HfZrMo2N4 (R3m)

HfZrMo2N4 was modelled from HfZrV2N4 (R3m; itself made from HfN by substitution) by replacing V by Mo.

r2SCAN: meta-GGA DFT (VASP), gave the structure
PBEsol: plane-wave DFT (VASP), relaxed for itself
PET-OMat-S: machine-learned potential, relaxed for itself

Computing times, on virtual CPUs of a shared Intel Xeon server
Method | k-points | One run
r2SCAN (VASP) | 12×12×12 | 2.7 min on 8 CPUs
PBEsol (VASP) | 12×12×12 | 2.5 min on 4 CPUs
PET-OMat-S | n/a | under 1 s on 1 CPU
One run is the wall time to compute the 8-atom cell from scratch, at fixed geometry with those k-points, plus any analysis of its bands, orbitals and charges, which differs between methods.

A machine-learned potential finds that this structure, once disturbed, distorts and gains at least 48 meV per atom. The density of states is a broadened average over interpolated bands, and can be 20% or more from the value at the Fermi level itself.

Method | Formation energy (eV/atom) | Volume per atom (Å³) | Bulk modulus (GPa) | Density of states at E_F (states/eV per atom)
r2SCAN | −1.080 | 11.00 | n/a | 0.52
PBEsol | −1.119 | 10.71 | n/a | 0.58
PET-OMat-S | −0.985 | 11.04 | 263 | n/a

It has no band gap in r2SCAN, and the states at the Fermi level are mainly Mo d.

At 0 K, PET-OMat-S finds it unstable, with imaginary vibration in a supercell of 32 atoms (down to 237i cm⁻¹).

The crystal is trigonal (R3m). Its primitive cell in JSON:
{"lattice_angstrom": [[1.5934, 2.7599, 0.0], [-1.5934, 2.7599, 0.0], [0.0, -1.8399, 10.0097]], "species": ["N", "N", "N", "N", "Mo", "Mo", "Zr", "Hf"], "fractional": [[0.6234, 0.6234, 0.8702], [0.8739, 0.8739, 0.6217], [0.1259, 0.1259, 0.3776], [0.3788, 0.3788, 0.1364], [0.501, 0.501, 0.5031], [0.7475, 0.7475, 0.2424], [0.0044, 0.0044, 0.0132], [0.2451, 0.2451, 0.7353]]}